Relaxed structures: Ga2TeSe

One point defect at a time was put into a sheet of Ga2TeSe: Se vacancy; Te vacancy; Ga-on-Te antisite. The perfect cell has 32 atoms. Its lattice was held, and the atoms relaxed.

A sheet of Ga2TeSe, relaxed in HSE06:
32
Lattice="-6.7938 7.8869 0 -6.7938 -7.8869 0 0 0 18.1746" pbc="T T F"
Te -7.474 -6.901 6.532
Te -7.474 -2.958 6.532
Te -7.474 0.986 6.532
Te -7.474 4.929 6.532
Se -10.877 -0.986 6.784
Se -4.083 -0.986 6.784
Se -10.877 2.958 6.784
Se -4.083 2.958 6.784
Ga -6.308 -4.929 7.856
Ga -9.782 -2.958 7.866
Ga -2.988 -2.958 7.866
Ga -6.308 -0.986 7.856
Ga -9.782 0.986 7.866
Ga -2.988 0.986 7.866
Ga -6.308 2.958 7.856
Ga -6.308 6.901 7.856
Ga -6.385 -4.929 10.309
Ga -9.705 -2.958 10.318
Ga -2.911 -2.958 10.318
Ga -6.385 -0.986 10.309
Ga -9.705 0.986 10.318
Ga -2.911 0.986 10.318
Ga -6.385 2.958 10.309
Ga -6.385 6.901 10.309
Se -7.48 -6.901 11.39
Se -7.48 -2.958 11.39
Se -7.48 0.986 11.39
Se -7.48 4.929 11.39
Te -10.871 -0.986 11.643
Te -4.077 -0.986 11.643
Te -10.871 2.958 11.643
Te -4.077 2.958 11.643

A sheet of Ga2TeSe, relaxed in r2SCAN:
32
Lattice="-6.7853 7.8823 0 -6.7853 -7.8823 0 0 0 18.1746" pbc="T T F"
Te -7.464 -6.897 6.538
Te -7.464 -2.956 6.538
Te -7.464 0.985 6.538
Te -7.464 4.926 6.538
Se -10.864 -0.985 6.794
Se -4.078 -0.985 6.794
Se -10.864 2.956 6.794
Se -4.078 2.956 6.794
Ga -6.301 -4.926 7.864
Ga -9.77 -2.956 7.875
Ga -2.984 -2.956 7.875
Ga -6.301 -0.985 7.864
Ga -9.77 0.985 7.875
Ga -2.984 0.985 7.875
Ga -6.301 2.956 7.864
Ga -6.301 6.897 7.864
Ga -6.377 -4.926 10.299
Ga -9.694 -2.956 10.311
Ga -2.909 -2.956 10.311
Ga -6.377 -0.985 10.299
Ga -9.694 0.985 10.311
Ga -2.909 0.985 10.311
Ga -6.377 2.956 10.299
Ga -6.377 6.897 10.299
Se -7.471 -6.897 11.381
Se -7.471 -2.956 11.381
Se -7.471 0.985 11.381
Se -7.471 4.926 11.381
Te -10.857 -0.985 11.637
Te -4.071 -0.985 11.637
Te -10.857 2.956 11.637
Te -4.071 2.956 11.637

A neutral Se vacancy in a sheet of Ga2TeSe, 32-atom cell, relaxed in HSE06:
31
Lattice="-6.7938 7.8869 0 -6.7938 -7.8869 0 0 0 18.1746" pbc="T T F"
Te -7.503 0.986 6.332
Te -7.485 -6.901 6.563
Te -7.502 -2.995 6.569
Te -7.502 4.967 6.569
Se -10.859 -0.983 6.824
Se -4.12 -0.968 6.818
Se -4.12 2.939 6.818
Se -10.859 2.954 6.824
Ga -6.397 -0.92 7.765
Ga -6.397 2.891 7.765
Ga -6.285 -4.946 7.889
Ga -9.818 -2.979 7.899
Ga -3.024 -2.937 7.899
Ga -9.703 0.986 7.913
Ga -3.001 0.986 7.904
Ga -6.285 6.918 7.889
Ga -6.581 -0.94 10.245
Ga -6.581 2.912 10.245
Ga -6.301 -4.985 10.342
Ga -9.751 -2.992 10.347
Ga -2.957 -2.923 10.347
Ga -9.052 0.986 10.321
Ga -6.301 6.956 10.342
Ga -2.949 0.986 10.358
Se -7.494 -6.901 11.434
Se -7.487 -2.986 11.37
Se -7.487 4.957 11.37
Te -4.256 -0.954 11.618
Te -10.694 -0.877 11.581
Te -10.694 2.848 11.581
Te -4.256 2.925 11.618

A neutral Se vacancy in a sheet of Ga2TeSe, 32-atom cell, relaxed in PBEsol:
31
Lattice="-6.7298 7.8186 0 -6.7298 -7.8186 0 0 0 18.1746" pbc="T T F"
Te -7.427 0.977 6.288
Te -7.413 -6.841 6.559
Te -7.422 -2.969 6.58
Te -7.422 4.924 6.58
Se -10.746 -0.967 6.832
Se -4.087 -0.954 6.817
Se -10.746 2.922 6.832
Se -4.087 2.909 6.817
Ga -6.35 -0.892 7.787
Ga -6.35 2.846 7.787
Ga -6.223 -4.909 7.908
Ga -9.724 -2.962 7.913
Ga -2.995 -2.902 7.913
Ga -9.573 0.977 7.914
Ga -2.968 0.977 7.922
Ga -6.223 6.864 7.908
Ga -6.58 -0.867 10.246
Ga -6.58 2.822 10.246
Ga -6.239 -4.945 10.336
Ga -9.662 -2.981 10.334
Ga -2.932 -2.883 10.334
Ga -8.9 0.977 10.292
Ga -6.239 6.9 10.336
Ga -2.923 0.977 10.351
Se -7.412 -2.957 11.368
Se -7.412 4.911 11.368
Se -7.425 -6.841 11.453
Te -4.247 -0.943 11.605
Te -10.566 -0.849 11.561
Te -10.566 2.804 11.561
Te -4.247 2.897 11.605

A neutral Se vacancy in a sheet of Ga2TeSe, 32-atom cell, relaxed in r2SCAN:
31
Lattice="-6.7853 7.8823 0 -6.7853 -7.8823 0 0 0 18.1746" pbc="T T F"
Te -7.486 0.985 6.33
Te -7.475 -6.897 6.564
Te -7.488 -2.992 6.577
Te -7.488 4.962 6.577
Se -10.842 -0.98 6.839
Se -4.116 -0.966 6.829
Se -4.116 2.937 6.829
Se -10.842 2.951 6.839
Ga -6.391 -0.916 7.779
Ga -6.391 2.887 7.779
Ga -6.277 -4.945 7.895
Ga -9.804 -2.98 7.908
Ga -3.018 -2.931 7.908
Ga -9.676 0.985 7.92
Ga -2.994 0.985 7.914
Ga -6.277 6.916 7.895
Ga -6.595 -0.926 10.242
Ga -6.595 2.896 10.242
Ga -6.295 -4.986 10.33
Ga -9.74 -2.995 10.337
Ga -2.955 -2.917 10.337
Ga -9.019 0.985 10.311
Ga -6.295 6.956 10.33
Ga -2.949 0.985 10.351
Se -7.487 -6.897 11.427
Se -7.477 -2.99 11.357
Se -7.477 4.96 11.357
Te -4.259 -0.953 11.606
Te -10.675 -0.876 11.569
Te -10.675 2.846 11.569
Te -4.259 2.924 11.606

A neutral Te vacancy in a sheet of Ga2TeSe, 32-atom cell, relaxed in HSE06:
31
Lattice="-6.7938 7.8869 0 -6.7938 -7.8869 0 0 0 18.1746" pbc="T T F"
Te -7.496 -6.933 6.548
Te -7.496 -2.926 6.548
Te -7.441 1.003 6.52
Te -7.441 4.912 6.52
Se -10.856 2.958 6.644
Se -10.854 -0.96 6.836
Se -4.06 -1.012 6.836
Se -4.049 2.958 6.841
Ga -6.235 -4.929 7.684
Ga -2.959 -3.017 7.896
Ga -9.791 -2.935 7.919
Ga -6.301 -0.96 7.864
Ga -9.753 1.046 7.896
Ga -2.997 0.963 7.919
Ga -6.288 2.958 7.884
Ga -6.301 6.876 7.864
Ga -6.728 -4.929 10.107
Ga -6.38 -0.964 10.313
Ga -9.7 1.576 10.326
Ga -6.34 2.958 10.341
Ga -9.7 4.339 10.326
Ga -6.38 6.88 10.313
Ga -9.755 -2.846 10.381
Ga -2.961 0.874 10.381
Se -7.465 -6.88 11.39
Se -7.465 -2.978 11.39
Se -7.482 1.025 11.396
Se -7.482 4.89 11.396
Te -4.049 -1.278 11.572
Te -10.843 -0.694 11.572
Te -4.055 2.958 11.68

A neutral Te vacancy in a sheet of Ga2TeSe, 32-atom cell, relaxed in PBEsol:
31
Lattice="-6.7298 7.8186 0 -6.7298 -7.8186 0 0 0 18.1746" pbc="T T F"
Te -7.372 0.995 6.52
Te -7.372 4.869 6.52
Te -7.413 -6.873 6.561
Te -7.413 -2.9 6.561
Se -10.733 2.932 6.608
Se -10.748 -0.954 6.831
Se -4.018 -1.001 6.831
Se -4.014 2.932 6.831
Ga -6.144 -4.887 7.7
Ga -2.934 -2.998 7.901
Ga -9.694 -2.915 7.931
Ga -6.239 -0.943 7.885
Ga -9.664 1.043 7.901
Ga -2.964 0.96 7.931
Ga -6.232 2.932 7.9
Ga -6.239 6.807 7.885
Ga -6.572 -4.887 10.108
Ga -6.333 -0.94 10.308
Ga -9.663 1.563 10.31
Ga -6.3 2.932 10.332
Ga -9.663 4.301 10.31
Ga -6.333 6.804 10.308
Ga -9.652 -2.834 10.365
Ga -2.922 0.879 10.365
Se -7.377 -6.817 11.389
Se -7.377 -2.956 11.389
Se -7.451 1.024 11.403
Se -7.451 4.84 11.403
Te -4.008 -1.259 11.567
Te -10.737 -0.696 11.567
Te -4.026 2.932 11.68

A neutral Te vacancy in a sheet of Ga2TeSe, 32-atom cell, relaxed in r2SCAN:
31
Lattice="-6.7853 7.8823 0 -6.7853 -7.8823 0 0 0 18.1746" pbc="T T F"
Te -7.433 1.003 6.529
Te -7.433 4.909 6.529
Te -7.482 -6.927 6.557
Te -7.482 -2.926 6.557
Se -10.843 2.956 6.644
Se -10.841 -0.96 6.846
Se -4.055 -1.01 6.846
Se -4.044 2.956 6.848
Ga -6.22 -4.926 7.698
Ga -2.959 -3.019 7.903
Ga -9.776 -2.934 7.927
Ga -6.295 -0.959 7.873
Ga -9.745 1.048 7.903
Ga -2.991 0.963 7.927
Ga -6.279 2.956 7.891
Ga -6.295 6.871 7.873
Ga -6.693 -4.926 10.104
Ga -6.374 -0.961 10.304
Ga -9.702 1.577 10.318
Ga -6.334 2.956 10.33
Ga -9.702 4.335 10.318
Ga -6.374 6.873 10.304
Ga -9.74 -2.85 10.371
Ga -2.954 0.879 10.371
Se -7.451 -6.874 11.377
Se -7.451 -2.979 11.377
Se -7.481 1.028 11.383
Se -7.481 4.883 11.383
Te -4.044 -1.27 11.567
Te -10.83 -0.7 11.567
Te -4.052 2.956 11.674

A neutral Ga-on-Te antisite in a sheet of Ga2TeSe, 32-atom cell, spin-polarized, relaxed in HSE06:
32
Lattice="-6.7938 7.8869 0 -6.7938 -7.8869 0 0 0 18.1746" pbc="T T F"
Te -7.52 -6.92 6.504
Te -7.52 -2.939 6.504
Te -7.46 0.989 6.541
Te -7.46 4.926 6.541
Se -10.899 -0.975 6.799
Se -4.105 -0.997 6.799
Se -4.083 2.958 6.821
Se -10.94 2.958 6.885
Ga -6.458 -4.929 7.904
Ga -9.796 -2.937 7.885
Ga -2.978 -2.948 7.876
Ga -6.33 -1.01 7.866
Ga -9.772 0.977 7.876
Ga -3.002 0.965 7.885
Ga -6.308 2.958 7.877
Ga -6.33 6.925 7.866
Ga -9.724 -2.916 10.343
Ga -2.741 -2.943 10.34
Ga -6.359 -1.047 10.323
Ga -2.93 0.944 10.343
Ga -9.534 0.971 10.34
Ga -6.34 2.958 10.329
Ga -6.359 6.962 10.323
Ga -6.505 -4.929 10.376
Ga -10.93 2.958 10.868
Se -7.539 -6.927 11.445
Se -7.539 -2.932 11.445
Se -7.371 0.96 11.435
Se -7.371 4.956 11.435
Te -4.066 -1.071 11.676
Te -10.86 -0.901 11.676
Te -4.054 2.958 11.664

A neutral Ga-on-Te antisite in a sheet of Ga2TeSe, 32-atom cell, spin-polarized, relaxed in PBEsol:
32
Lattice="-6.7298 7.8186 0 -6.7298 -7.8186 0 0 0 18.1746" pbc="T T F"
Te -7.445 -6.859 6.501
Te -7.445 -2.914 6.501
Te -7.387 0.98 6.542
Te -7.387 4.884 6.542
Se -10.798 -0.969 6.792
Se -4.068 -0.986 6.792
Se -4.043 2.932 6.81
Se -10.84 2.932 6.871
Ga -6.394 -4.887 7.921
Ga -9.701 -2.911 7.891
Ga -2.952 -2.924 7.892
Ga -6.273 -1.002 7.88
Ga -9.682 0.969 7.892
Ga -2.972 0.957 7.891
Ga -6.248 2.932 7.892
Ga -6.273 6.866 7.88
Ga -9.631 -2.889 10.324
Ga -2.721 -2.929 10.337
Ga -6.299 -1.041 10.311
Ga -2.901 0.934 10.324
Ga -9.45 0.974 10.337
Ga -6.28 2.932 10.319
Ga -6.299 6.905 10.311
Ga -6.444 -4.887 10.372
Ga -10.826 2.932 10.851
Se -7.299 0.949 11.443
Se -7.299 4.915 11.443
Se -7.47 -6.867 11.458
Se -7.47 -2.906 11.458
Te -4.029 -1.065 11.675
Te -10.759 -0.89 11.675
Te -4.012 2.932 11.667

A neutral Ga-on-Te antisite in a sheet of Ga2TeSe, 32-atom cell, spin-polarized, relaxed in r2SCAN:
32
Lattice="-6.7853 7.8823 0 -6.7853 -7.8823 0 0 0 18.1746" pbc="T T F"
Te -7.509 -6.915 6.515
Te -7.509 -2.938 6.515
Te -7.452 0.989 6.553
Te -7.452 4.923 6.553
Se -10.884 -0.974 6.813
Se -4.099 -0.996 6.813
Se -4.078 2.956 6.83
Se -10.923 2.956 6.873
Ga -6.437 -4.926 7.907
Ga -2.979 -2.953 7.885
Ga -9.784 -2.937 7.897
Ga -6.322 -1.009 7.876
Ga -9.765 0.982 7.885
Ga -2.998 0.966 7.897
Ga -6.299 2.956 7.888
Ga -6.322 6.921 7.876
Ga -2.755 -2.956 10.336
Ga -9.71 -2.917 10.337
Ga -6.351 -1.044 10.315
Ga -2.925 0.946 10.337
Ga -9.54 0.985 10.336
Ga -6.333 2.956 10.321
Ga -6.351 6.956 10.315
Ga -6.475 -4.926 10.363
Ga -10.91 2.956 10.86
Se -7.523 -6.917 11.43
Se -7.523 -2.936 11.43
Se -7.372 0.96 11.42
Se -7.372 4.952 11.42
Te -4.059 -1.07 11.668
Te -10.844 -0.901 11.668
Te -4.051 2.956 11.661
